Relaxed structures: InB7N8

Hydrostatic pressure was applied to InB7N8. The atoms and the lattice relaxed at each pressure.

InB7N8 (Amm2), at 1 GPa, relaxed in rev-vdW-DF2 (VASP):
{"group": "Amm2", "cell": {"a": 2.593, "b": 12.512, "c": 9.366}, "sites": [["B", "2a", 0, 0, 0.5242], ["B", "2a", 0, 0, 0.9608], ["B", "2b", 0.5, 0, 0.7431], ["B", "4d", 0, 0.2494, 0.3417], ["B", "4e", 0.5, 0.2491, 0.0897], ["In", "2b", 0.5, 0, 0.2315], ["N", "2a", 0, 0, 0.3803], ["N", "2a", 0, 0, 0.8122], ["N", "2b", 0.5, 0, 0.0266], ["N", "2b", 0.5, 0, 0.5956], ["N", "4d", 0, 0.2465, 0.174], ["N", "4e", 0.5, 0.2495, 0.9242]]}

InB7N8 (Amm2), at 2 GPa, relaxed in rev-vdW-DF2 (VASP):
{"group": "Amm2", "cell": {"a": 2.591, "b": 12.269, "c": 9.359}, "sites": [["B", "2a", 0, 0, 0.5241], ["B", "2a", 0, 0, 0.9608], ["B", "2b", 0.5, 0, 0.7431], ["B", "4d", 0, 0.2492, 0.3418], ["B", "4e", 0.5, 0.2491, 0.0896], ["In", "2b", 0.5, 0, 0.2314], ["N", "2a", 0, 0, 0.3803], ["N", "2a", 0, 0, 0.8122], ["N", "2b", 0.5, 0, 0.0266], ["N", "2b", 0.5, 0, 0.5956], ["N", "4d", 0, 0.2462, 0.174], ["N", "4e", 0.5, 0.2495, 0.9242]]}

InB7N8 (Amm2), at 4 GPa, relaxed in rev-vdW-DF2 (VASP):
{"group": "Amm2", "cell": {"a": 2.586, "b": 11.902, "c": 9.345}, "sites": [["B", "2a", 0, 0, 0.5241], ["B", "2a", 0, 0, 0.961], ["B", "2b", 0.5, 0, 0.7432], ["B", "4d", 0, 0.2489, 0.3419], ["B", "4e", 0.5, 0.249, 0.0893], ["In", "2b", 0.5, 0, 0.2313], ["N", "2a", 0, 0, 0.3805], ["N", "2a", 0, 0, 0.8123], ["N", "2b", 0.5, 0, 0.0266], ["N", "2b", 0.5, 0, 0.5957], ["N", "4d", 0, 0.2455, 0.1739], ["N", "4e", 0.5, 0.2496, 0.9242]]}
